Relaxed structures: GeSi11

One point defect at a time was put into GeSi11: Si vacancy (site 3 of 7); Si-on-Ge antisite; H interstitial. The perfect cell has 48 atoms. Its lattice was held, and the atoms relaxed.

GeSi11 (R3), relaxed in r2SCAN:
{"group": "R3", "cell": {"a": 6.657, "c": 19.083}, "sites": [["Ge", "3a", 0, 0, 0.0211], ["Si", "3a", 0, 0, 0.1472], ["Si", "3a", 0, 0, 0.3539], ["Si", "3a", 0, 0, 0.4783], ["Si", "3a", 0, 0, 0.6881], ["Si", "3a", 0, 0, 0.8128], ["Si", "9b", 0.0011, 0.3343, 0.1877], ["Si", "9b", 0.0049, 0.3341, 0.3119]]}

GeSi11 (R3), relaxed in PBEsol:
{"group": "R3", "cell": {"a": 6.644, "c": 19.035}, "sites": [["Ge", "3a", 0, 0, 0.9788], ["Si", "3a", 0, 0, 0.1871], ["Si", "3a", 0, 0, 0.3118], ["Si", "3a", 0, 0, 0.5218], ["Si", "3a", 0, 0, 0.6463], ["Si", "3a", 0, 0, 0.8527], ["Si", "9b", 0, 0.3322, 0.479], ["Si", "9b", 0.0009, 0.3385, 0.0215]]}

GeSi11 (R3), relaxed in r2SCAN+rVV10:
{"group": "R3", "cell": {"a": 6.644, "c": 19.056}, "sites": [["Ge", "3a", 0, 0, 0.9788], ["Si", "3a", 0, 0, 0.1872], ["Si", "3a", 0, 0, 0.3118], ["Si", "3a", 0, 0, 0.5217], ["Si", "3a", 0, 0, 0.6461], ["Si", "3a", 0, 0, 0.8529], ["Si", "9b", 0.0001, 0.3323, 0.479], ["Si", "9b", 0.0008, 0.3382, 0.0215]]}

A neutral Si vacancy (site 3 of 7) in GeSi11 (R3), 48-atom cell, spin-polarized, relaxed in r2SCAN:
{"group": "R3", "cell": {"a": 13.313, "c": 19.083}, "sites": [["Ge", "3a", 0, 0, 0.0211], ["Ge", "9b", 0.1669, 0.3341, 0.3545], ["Si", "3a", 0, 0, 0.1472], ["Si", "3a", 0, 0, 0.3527], ["Si", "3a", 0, 0, 0.6903], ["Si", "3a", 0, 0, 0.8141], ["Si", "9b", 0.0001, 0.3341, 0.5208], ["Si", "9b", 0.0002, 0.8305, 0.9789], ["Si", "9b", 0.0003, 0.8484, 0.52], ["Si", "9b", 0.0005, 0.5009, 0.4782], ["Si", "9b", 0.0008, 0.3314, 0.9785], ["Si", "9b", 0.001, 0.5004, 0.3536], ["Si", "9b", 0.0015, 0.832, 0.1875], ["Si", "9b", 0.002, 0.8371, 0.6439], ["Si", "9b", 0.0063, 0.5032, 0.1474], ["Si", "9b", 0.1652, 0.6686, 0.5215], ["Si", "9b", 0.1668, 0.8329, 0.0221], ["Si", "9b", 0.1669, 0.165, 0.3121], ["Si", "9b", 0.1699, 0.8298, 0.1467]]}

A neutral Si vacancy (site 3 of 7) in GeSi11 (R3), 48-atom cell, spin-polarized, relaxed in PBEsol (doubtful):
{"group": "R3", "cell": {"a": 13.289, "c": 19.035}, "sites": [["Ge", "3a", 0, 0, 0.0201], ["Ge", "9b", 0.001, 0.5012, 0.0199], ["Si", "3a", 0, 0, 0.1463], ["Si", "3a", 0, 0, 0.3713], ["Si", "3a", 0, 0, 0.6917], ["Si", "3a", 0, 0, 0.8153], ["Si", "9b", 0.0001, 0.8635, 0.5181], ["Si", "9b", 0.0001, 0.501, 0.4775], ["Si", "9b", 0.0002, 0.3339, 0.5203], ["Si", "9b", 0.0007, 0.8294, 0.9788], ["Si", "9b", 0.0016, 0.838, 0.6426], ["Si", "9b", 0.0016, 0.3366, 0.6449], ["Si", "9b", 0.0019, 0.5006, 0.3528], ["Si", "9b", 0.0028, 0.8319, 0.1881], ["Si", "9b", 0.0112, 0.5058, 0.1467], ["Si", "9b", 0.1597, 0.1578, 0.3127], ["Si", "9b", 0.1636, 0.67, 0.5213], ["Si", "9b", 0.1673, 0.8307, 0.0219], ["Si", "9b", 0.1719, 0.8271, 0.1467]]}

A neutral Si vacancy (site 3 of 7) in GeSi11 (R3), 48-atom cell, spin-polarized, relaxed in r2SCAN+rVV10:
{"group": "R3", "cell": {"a": 13.288, "c": 19.056}, "sites": [["Ge", "3a", 0, 0, 0.021], ["Ge", "9b", 0.167, 0.3342, 0.3543], ["Si", "3a", 0, 0, 0.1471], ["Si", "3a", 0, 0, 0.3566], ["Si", "3a", 0, 0, 0.6901], ["Si", "3a", 0, 0, 0.8139], ["Si", "9b", 0.0002, 0.3342, 0.5208], ["Si", "9b", 0.0002, 0.8305, 0.9788], ["Si", "9b", 0.0003, 0.5009, 0.4781], ["Si", "9b", 0.0003, 0.8486, 0.5194], ["Si", "9b", 0.0009, 0.3314, 0.9784], ["Si", "9b", 0.0011, 0.5005, 0.3535], ["Si", "9b", 0.0016, 0.8322, 0.1879], ["Si", "9b", 0.002, 0.8371, 0.6434], ["Si", "9b", 0.0062, 0.5031, 0.1471], ["Si", "9b", 0.1651, 0.6685, 0.5214], ["Si", "9b", 0.166, 0.164, 0.3126], ["Si", "9b", 0.1668, 0.8329, 0.0221], ["Si", "9b", 0.1698, 0.83, 0.1466]]}

A neutral Si-on-Ge antisite in GeSi11 (R3), 48-atom cell, relaxed in r2SCAN:
{"group": "R3", "cell": {"a": 13.313, "c": 19.083}, "sites": [["Ge", "9b", 0, 0.5002, 0.0212], ["Si", "3a", 0, 0, 0.021], ["Si", "3a", 0, 0, 0.1454], ["Si", "3a", 0, 0, 0.3539], ["Si", "3a", 0, 0, 0.4784], ["Si", "3a", 0, 0, 0.688], ["Si", "3a", 0, 0, 0.8125], ["Si", "9b", 0.0001, 0.8338, 0.521], ["Si", "9b", 0.0002, 0.5001, 0.4785], ["Si", "9b", 0.0003, 0.3313, 0.9786], ["Si", "9b", 0.0003, 0.8336, 0.9791], ["Si", "9b", 0.0004, 0.8336, 0.8546], ["Si", "9b", 0.0004, 0.3333, 0.8544], ["Si", "9b", 0.0006, 0.5002, 0.688], ["Si", "9b", 0.0024, 0.8356, 0.6452], ["Si", "9b", 0.1666, 0.8333, 0.146], ["Si", "9b", 0.1667, 0.8332, 0.4806], ["Si", "9b", 0.1669, 0.1663, 0.1873], ["Si", "9b", 0.1669, 0.3339, 0.6874], ["Si", "9b", 0.1673, 0.1646, 0.3117]]}

A neutral Si-on-Ge antisite in GeSi11 (R3), 48-atom cell, relaxed in PBEsol:
{"group": "R3", "cell": {"a": 13.289, "c": 19.035}, "sites": [["Ge", "9b", 0, 0.5002, 0.0212], ["Si", "3a", 0, 0, 0.021], ["Si", "3a", 0, 0, 0.1454], ["Si", "3a", 0, 0, 0.3538], ["Si", "3a", 0, 0, 0.4783], ["Si", "3a", 0, 0, 0.6881], ["Si", "3a", 0, 0, 0.8126], ["Si", "9b", 0.0001, 0.8339, 0.521], ["Si", "9b", 0.0002, 0.5001, 0.4784], ["Si", "9b", 0.0003, 0.3313, 0.9786], ["Si", "9b", 0.0004, 0.8337, 0.9792], ["Si", "9b", 0.0005, 0.8337, 0.8547], ["Si", "9b", 0.0005, 0.3334, 0.8543], ["Si", "9b", 0.0006, 0.5003, 0.6881], ["Si", "9b", 0.0025, 0.8358, 0.6452], ["Si", "9b", 0.1666, 0.8333, 0.1461], ["Si", "9b", 0.1667, 0.8332, 0.4807], ["Si", "9b", 0.1669, 0.1663, 0.1873], ["Si", "9b", 0.167, 0.334, 0.6873], ["Si", "9b", 0.1674, 0.1645, 0.3116]]}

A neutral Si-on-Ge antisite in GeSi11 (R3), 48-atom cell, relaxed in r2SCAN+rVV10:
{"group": "R3", "cell": {"a": 13.288, "c": 19.056}, "sites": [["Ge", "9b", 0, 0.5002, 0.0212], ["Si", "3a", 0, 0, 0.021], ["Si", "3a", 0, 0, 0.1454], ["Si", "3a", 0, 0, 0.3539], ["Si", "3a", 0, 0, 0.4783], ["Si", "3a", 0, 0, 0.688], ["Si", "3a", 0, 0, 0.8125], ["Si", "9b", 0.0001, 0.8338, 0.521], ["Si", "9b", 0.0002, 0.5001, 0.4785], ["Si", "9b", 0.0003, 0.3314, 0.9786], ["Si", "9b", 0.0003, 0.8336, 0.9791], ["Si", "9b", 0.0004, 0.8336, 0.8547], ["Si", "9b", 0.0004, 0.3334, 0.8544], ["Si", "9b", 0.0006, 0.5002, 0.6881], ["Si", "9b", 0.0023, 0.8356, 0.6452], ["Si", "9b", 0.1666, 0.8333, 0.146], ["Si", "9b", 0.1667, 0.8332, 0.4805], ["Si", "9b", 0.1669, 0.1664, 0.1873], ["Si", "9b", 0.1669, 0.3339, 0.6874], ["Si", "9b", 0.1673, 0.1646, 0.3117]]}

A neutral H interstitial in GeSi11 (R3), 48-atom cell, spin-polarized, relaxed in r2SCAN:
49
Lattice="0 -7.6863 -6.3609 6.6565 -3.8432 6.3609 -6.6565 -3.8432 6.3609" pbc="T T T"
Ge 0.011 -7.668 -5.964
Si 0.025 -7.761 -3.567
Si -1.103 -9.647 -2.79
Si 2.234 -7.672 -2.78
Si -1.303 -6.106 -2.648
Si -1.116 -9.574 -0.42
Si 2.218 -7.695 -0.412
Si -1.093 -5.789 -0.354
Ge 0.009 -11.512 0.399
Si -3.318 -9.585 0.393
Si 3.338 -9.592 0.395
Si 0.019 -7.693 0.406
Ge -3.339 -5.746 0.425
Ge 3.341 -5.744 0.388
Si 0.007 -3.834 0.372
Si -0.016 -11.507 2.804
Si -3.323 -9.586 2.767
Si 3.262 -9.617 2.763
Si 0.02 -7.677 2.768
Si -3.286 -5.72 2.818
Si 3.337 -5.747 2.792
Si 0.026 -3.854 2.759
H 6.119 -8.638 3.144
Si -1.121 -13.403 3.596
Si 2.203 -11.54 3.556
Si -1.103 -9.574 3.561
Si 2.228 -7.667 3.586
Si -4.358 -7.637 3.591
Si -1.068 -5.757 3.57
Si 5.546 -5.664 3.579
Si -4.427 -3.812 3.579
Si 2.236 -3.819 3.566
Si 2.242 -11.532 5.915
Si -1.075 -9.554 5.919
Si -1.107 -5.769 5.94
Si 5.548 -5.77 5.941
Si -4.397 -3.819 5.949
Si 2.258 -3.821 5.937
Si -1.111 -13.394 5.976
Si -4.444 -7.636 5.952
Si 2.212 -7.643 5.953
Si 0.039 -11.458 6.679
Si 3.341 -5.743 6.739
Si 0.009 -7.654 6.766
Si -3.313 -5.741 6.751
Si 0.216 -11.151 8.984
Si 0.008 -7.612 9.144
Si 3.344 -5.751 9.113
Si -3.319 -5.744 9.126

A neutral H interstitial in GeSi11 (R3), 48-atom cell, spin-polarized, relaxed in PBEsol:
49
Lattice="0 -7.6724 -6.3451 6.6445 -3.8362 6.3451 -6.6445 -3.8362 6.3451" pbc="T T T"
Ge 0.013 -7.653 -5.951
Si 0.035 -7.751 -3.558
Si -1.106 -9.626 -2.78
Si 2.237 -7.66 -2.774
Si -1.303 -6.103 -2.638
Si -1.116 -9.553 -0.418
Si 2.214 -7.682 -0.412
Si -1.089 -5.774 -0.343
Ge 0.01 -11.489 0.398
Si -3.31 -9.567 0.392
Si 3.332 -9.574 0.391
Si 0.021 -7.68 0.402
Ge -3.336 -5.735 0.426
Ge 3.335 -5.734 0.389
Si 0.006 -3.822 0.374
Si -0.013 -11.486 2.802
Si -3.315 -9.572 2.76
Si 3.251 -9.591 2.753
Si 0.02 -7.665 2.76
Si -3.284 -5.71 2.817
Si 3.324 -5.734 2.788
Si 0.023 -3.843 2.756
H 6.109 -8.632 3.119
Si 2.204 -11.52 3.545
Si -1.117 -13.385 3.586
Si -1.102 -9.555 3.551
Si 2.22 -7.651 3.58
Si -4.347 -7.632 3.588
Si -1.069 -5.75 3.559
Si 5.527 -5.654 3.574
Si -4.419 -3.804 3.57
Si 2.23 -3.808 3.558
Si 2.244 -11.513 5.898
Si -1.074 -9.532 5.904
Si -4.436 -7.622 5.942
Si 2.204 -7.628 5.941
Si -1.106 -5.759 5.924
Si 5.536 -5.758 5.929
Si -4.386 -3.811 5.934
Si 2.255 -3.814 5.922
Si -1.109 -13.37 5.961
Si 0.04 -11.437 6.65
Si -3.305 -5.729 6.732
Si 3.333 -5.732 6.72
Si 0.009 -7.639 6.75
Si 0.217 -11.127 8.959
Si 0.011 -7.604 9.121
Si -3.31 -5.736 9.102
Si 3.338 -5.74 9.088

A neutral H interstitial in GeSi11 (R3), 48-atom cell, spin-polarized, relaxed in r2SCAN+rVV10:
49
Lattice="0 -7.672 -6.3519 6.6442 -3.836 6.3519 -6.6442 -3.836 6.3519" pbc="T T T"
Ge 0.011 -7.654 -5.956
Si 0.028 -7.746 -3.564
Si -1.102 -9.628 -2.785
Si 2.232 -7.657 -2.776
Si -1.299 -6.093 -2.646
Si -1.114 -9.556 -0.419
Si 2.214 -7.68 -0.412
Si -1.09 -5.776 -0.352
Ge 0.01 -11.49 0.399
Si -3.312 -9.567 0.392
Si 3.331 -9.574 0.394
Si 0.019 -7.679 0.405
Ge -3.332 -5.735 0.424
Ge 3.335 -5.733 0.389
Si 0.007 -3.825 0.372
Si -0.015 -11.485 2.799
Si -3.317 -9.569 2.762
Si 3.255 -9.596 2.758
Si 0.02 -7.663 2.764
Si -3.28 -5.71 2.813
Si 3.329 -5.736 2.787
Si 0.026 -3.846 2.755
H 6.108 -8.623 3.136
Si -1.118 -13.38 3.591
Si 2.199 -11.519 3.552
Si -1.102 -9.556 3.556
Si 2.223 -7.652 3.583
Si -4.349 -7.626 3.587
Si -1.066 -5.747 3.565
Si 5.533 -5.655 3.576
Si -4.419 -3.806 3.574
Si 2.231 -3.811 3.562
Si 2.239 -11.51 5.906
Si -1.074 -9.536 5.911
Si -4.435 -7.622 5.944
Si 2.207 -7.629 5.946
Si -1.104 -5.757 5.931
Si 5.537 -5.758 5.933
Si -4.389 -3.812 5.94
Si 2.253 -3.814 5.929
Si -1.11 -13.371 5.968
Si 0.038 -11.438 6.669
Si -3.306 -5.73 6.742
Si 3.334 -5.733 6.731
Si 0.009 -7.64 6.757
Si 0.215 -11.131 8.972
Si 0.008 -7.599 9.131
Si -3.312 -5.734 9.113
Si 3.337 -5.74 9.101
